Relaxed structures: Li2SrTa2Te7

In Li2SrTa2Te7, every Li atom was replaced by Na or Ag. Each began in the structure of Li2SrTa2Te7, and the atoms and the lattice relaxed within its symmetry.

Li2SrTa2Te7 (I4/mmm), unstable to distortion according to a learned potential, relaxed in PBEsol (VASP):
{"group": "I4/mmm", "cell": {"a": 5.597, "c": 20.906}, "sites": [["Li", "4d", 0, 0.5, 0.25], ["Sr", "2a", 0, 0, 0], ["Ta", "4e", 0, 0, 0.3698], ["Te", "2b", 0, 0, 0.5], ["Te", "4e", 0, 0, 0.2441], ["Te", "8g", 0, 0.5, 0.1084]]}
